Relaxed structures: GaAl3

The outermost plane of Ga on both faces of a (100) film of GaAl3 was replaced by Si, Ge or In. The film has 16 atoms in its cell. They relaxed, at the in-plane lattice that an earlier step gave it.

A (100) film of GaAl3, about 13 Å thick ({211} on the underlying cubic axes), relaxed in PBE (GPAW):
16
Lattice="2.9086 0 0 0 7.0499 0 0 0 25.3914" pbc="T T F"
Ga 0.727 3.608 6.512
Al 2.181 5.916 7.386
Al 0.727 1.198 7.991
Al 2.181 3.546 9.011
Al 0.727 5.879 9.803
Al 2.181 1.161 10.524
Al 0.727 3.467 11.442
Ga 2.181 5.829 12.296
Ga 0.727 1.163 13.095
Al 2.181 3.525 13.949
Al 0.727 5.831 14.867
Al 2.181 1.113 15.588
Al 0.727 3.446 16.38
Al 2.181 5.794 17.401
Al 0.727 1.076 18.005
Ga 2.181 3.384 18.879

A (100) film of GaAl3, about 13 Å thick ({211} on the underlying cubic axes), with Si for the outermost Ga, relaxed in PBE (GPAW):
16
Lattice="2.9086 0 0 0 7.0499 0 0 0 25.3643" pbc="T T F"
Si 0.727 3.58 6.773
Al 2.181 5.839 7.356
Al 0.727 1.165 7.893
Al 2.181 3.543 9.016
Al 0.727 5.901 9.816
Al 2.181 1.182 10.475
Al 0.727 3.491 11.451
Ga 2.181 5.842 12.306
Ga 0.727 1.15 13.058
Al 2.181 3.501 13.913
Al 0.727 5.81 14.889
Al 2.181 1.091 15.548
Al 0.727 3.449 16.348
Al 2.181 5.827 17.471
Al 0.727 1.153 18.008
Si 2.181 3.412 18.591

A (100) film of GaAl3, about 13 Å thick ({211} on the underlying cubic axes), with Ge for the outermost Ga, relaxed in PBE (GPAW):
16
Lattice="2.9086 0 0 0 7.0499 0 0 0 25.3643" pbc="T T F"
Ge 0.727 3.582 6.628
Al 2.181 5.887 7.387
Al 0.727 1.177 7.954
Al 2.181 3.551 8.994
Al 0.727 5.899 9.823
Al 2.181 1.193 10.488
Al 0.727 3.489 11.446
Ga 2.181 5.844 12.302
Ga 0.727 1.148 13.062
Al 2.181 3.503 13.918
Al 0.727 5.799 14.877
Al 2.181 1.093 15.541
Al 0.727 3.441 16.371
Al 2.181 5.815 17.411
Al 0.727 1.105 17.978
Ge 2.181 3.41 18.736

A (100) film of GaAl3, about 13 Å thick ({211} on the underlying cubic axes), with In for the outermost Ga, relaxed in PBE (GPAW):
16
Lattice="2.9086 0 0 0 7.0499 0 0 0 25.3643" pbc="T T F"
In 0.727 3.634 6.133
Al 2.181 6.029 7.413
Al 0.727 1.276 8.051
Al 2.181 3.603 8.956
Al 0.727 5.924 9.813
Al 2.181 1.203 10.526
Al 0.727 3.486 11.416
Ga 2.181 5.826 12.276
Ga 0.727 1.166 13.088
Al 2.181 3.506 13.948
Al 0.727 5.789 14.838
Al 2.181 1.068 15.552
Al 0.727 3.389 16.408
Al 2.181 5.716 17.314
Al 0.727 0.963 17.951
In 2.181 3.358 19.232
